Relaxed structures: V2GaC

In V2GaC, one Ga atom in 8 was replaced by Ag or Bi. All runs used one cell of 32 atoms, in which the atoms and the lattice relaxed.

V2GaC (P63/mmc), relaxed in vdW-DF2 (VASP):
{"group": "P6_3/mmc", "cell": {"a": 3.009, "c": 12.998}, "sites": [["C", "2a", 0, 0, 0], ["Ga", "2d", "1/3", "2/3", 0.75], ["V", "4f", "1/3", "2/3", 0.085]]}

Ag substituting for Ga in V2GaC (P63/mmc), 1 in 8, relaxed in r2SCAN (our DFT code):
{"group": "P-6m2", "cell": {"a": 5.84, "c": 12.9}, "sites": [["Ag", "1a", 0, 0, 0], ["C", "2h", "1/3", "2/3", 0.2522], ["C", "6n", 0.3345, 0.1672, 0.2518], ["Ga", "1f", "2/3", "1/3", 0.5], ["Ga", "3j", 0.0004, 0.5002, 0], ["Ga", "3k", 0.1657, 0.3313, 0.5], ["V", "2g", 0, 0, 0.3365], ["V", "2i", "2/3", "1/3", 0.1668], ["V", "6n", 0.1675, 0.3351, 0.1691], ["V", "6n", 0.5004, 0.0009, 0.3375]]}

Ag substituting for Ga in V2GaC (P63/mmc), 1 in 8, relaxed in PBEsol (our DFT code):
{"group": "P-6m2", "cell": {"a": 5.806, "c": 12.828}, "sites": [["Ag", "1a", 0, 0, 0], ["C", "2h", "1/3", "2/3", 0.2523], ["C", "6n", 0.3343, 0.1672, 0.2517], ["Ga", "1f", "2/3", "1/3", 0.5], ["Ga", "3j", 0.5001, 0.0002, 0], ["Ga", "3k", 0.1658, 0.3316, 0.5], ["V", "2g", 0, 0, 0.3364], ["V", "2i", "2/3", "1/3", 0.1668], ["V", "6n", 0.1676, 0.3351, 0.1688], ["V", "6n", 0.5004, 0.0008, 0.3373]]}

Ag substituting for Ga in V2GaC (P63/mmc), 1 in 8, relaxed in vdW-DF2 (VASP):
{"group": "P-6m2", "cell": {"a": 6.023, "c": 13.125}, "sites": [["Ag", "1a", 0, 0, 0], ["C", "2h", "1/3", "2/3", 0.2524], ["C", "6n", 0.3345, 0.1672, 0.2519], ["Ga", "1f", "2/3", "1/3", 0.5], ["Ga", "3j", 0.5001, 0.0001, 0], ["Ga", "3k", 0.1656, 0.3313, 0.5], ["V", "2g", 0, 0, 0.3358], ["V", "2i", "2/3", "1/3", 0.1677], ["V", "6n", 0.1677, 0.3353, 0.1703], ["V", "6n", 0.5005, 0.001, 0.3369]]}

Ag substituting for Ga in V2GaC (P63/mmc), 1 in 8, relaxed in r2SCAN+SOC (our DFT code):
{"group": "P-6m2", "cell": {"a": 5.841, "c": 12.895}, "sites": [["Ag", "1a", 0, 0, 0], ["C", "2h", "1/3", "2/3", 0.2521], ["C", "6n", 0.3344, 0.1672, 0.2517], ["Ga", "1f", "2/3", "1/3", 0.5], ["Ga", "3j", 0.0003, 0.5002, 0], ["Ga", "3k", 0.1657, 0.3314, 0.5], ["V", "2g", 0, 0, 0.3364], ["V", "2i", "2/3", "1/3", 0.1667], ["V", "6n", 0.1675, 0.3351, 0.169], ["V", "6n", 0.5004, 0.0008, 0.3375]]}

Ag substituting for Ga in V2GaC (P63/mmc), 1 in 8, relaxed in HSE06 (our DFT code):
{"group": "P-6m2", "cell": {"a": 5.805, "c": 12.857}, "sites": [["Ag", "1a", 0, 0, 0], ["C", "2h", "1/3", "2/3", 0.2522], ["C", "6n", 0.335, 0.1675, 0.2519], ["Ga", "1f", "2/3", "1/3", 0.5], ["Ga", "3j", 0.0003, 0.5002, 0], ["Ga", "3k", 0.1654, 0.3308, 0.5], ["V", "2g", 0, 0, 0.3354], ["V", "2i", "2/3", "1/3", 0.1677], ["V", "6n", 0.1675, 0.3349, 0.1704], ["V", "6n", 0.5006, 0.0011, 0.3368]]}

Bi substituting for Ga in V2GaC (P63/mmc), 1 in 8, relaxed in r2SCAN (our DFT code):
{"group": "P-6m2", "cell": {"a": 5.903, "c": 12.792}, "sites": [["Bi", "1a", 0, 0, 0], ["C", "2h", "1/3", "2/3", 0.2541], ["C", "6n", 0.3339, 0.167, 0.2524], ["Ga", "1f", "2/3", "1/3", 0.5], ["Ga", "3j", 0.0019, 0.5009, 0], ["Ga", "3k", 0.1664, 0.3328, 0.5], ["V", "2g", 0, 0, 0.3372], ["V", "2i", "2/3", "1/3", 0.1655], ["V", "6n", 0.169, 0.338, 0.1689], ["V", "6n", 0.5008, 0.0016, 0.3374]]}

Bi substituting for Ga in V2GaC (P63/mmc), 1 in 8, relaxed in PBEsol (our DFT code):
{"group": "P-6m2", "cell": {"a": 5.862, "c": 12.748}, "sites": [["Bi", "1a", 0, 0, 0], ["C", "2h", "1/3", "2/3", 0.2542], ["C", "6n", 0.3339, 0.167, 0.2524], ["Ga", "1f", "2/3", "1/3", 0.5], ["Ga", "3j", 0.0014, 0.5007, 0], ["Ga", "3k", 0.1664, 0.3328, 0.5], ["V", "2g", 0, 0, 0.3372], ["V", "2i", "2/3", "1/3", 0.1657], ["V", "6n", 0.1689, 0.3377, 0.1689], ["V", "6n", 0.5008, 0.0016, 0.3374]]}

Bi substituting for Ga in V2GaC (P63/mmc), 1 in 8, relaxed in vdW-DF2 (VASP):
{"group": "P-6m2", "cell": {"a": 6.094, "c": 13.036}, "sites": [["Bi", "1a", 0, 0, 0], ["C", "2h", "1/3", "2/3", 0.255], ["C", "6n", 0.3338, 0.1669, 0.2528], ["Ga", "1f", "2/3", "1/3", 0.5], ["Ga", "3j", 0.0006, 0.5003, 0], ["Ga", "3k", 0.1663, 0.3325, 0.5], ["V", "2g", 0, 0, 0.3364], ["V", "2i", "2/3", "1/3", 0.1673], ["V", "6n", 0.1696, 0.3391, 0.171], ["V", "6n", 0.501, 0.0021, 0.3368]]}

Bi substituting for Ga in V2GaC (P63/mmc), 1 in 8, relaxed in r2SCAN+SOC (our DFT code):
{"group": "P-6m2", "cell": {"a": 5.904, "c": 12.786}, "sites": [["Bi", "1a", 0, 0, 0], ["C", "2h", "1/3", "2/3", 0.254], ["C", "6n", 0.3339, 0.1669, 0.2523], ["Ga", "1f", "2/3", "1/3", 0.5], ["Ga", "3j", 0.0017, 0.5009, 0], ["Ga", "3k", 0.1664, 0.3327, 0.5], ["V", "2g", 0, 0, 0.3372], ["V", "2i", "2/3", "1/3", 0.1655], ["V", "6n", 0.1689, 0.3379, 0.1688], ["V", "6n", 0.5008, 0.0016, 0.3373]]}

Bi substituting for Ga in V2GaC (P63/mmc), 1 in 8, relaxed in HSE06 (our DFT code):
{"group": "P-6m2", "cell": {"a": 5.873, "c": 12.701}, "sites": [["Bi", "1a", 0, 0, 0], ["C", "2h", "1/3", "2/3", 0.2535], ["C", "6n", 0.3338, 0.1669, 0.2523], ["Ga", "1f", "2/3", "1/3", 0.5], ["Ga", "3j", 0.0006, 0.5003, 0], ["Ga", "3k", 0.1666, 0.3332, 0.5], ["V", "2g", 0, 0, 0.3363], ["V", "2i", "2/3", "1/3", 0.1664], ["V", "6n", 0.1684, 0.3368, 0.1693], ["V", "6n", 0.5006, 0.0013, 0.3362]]}
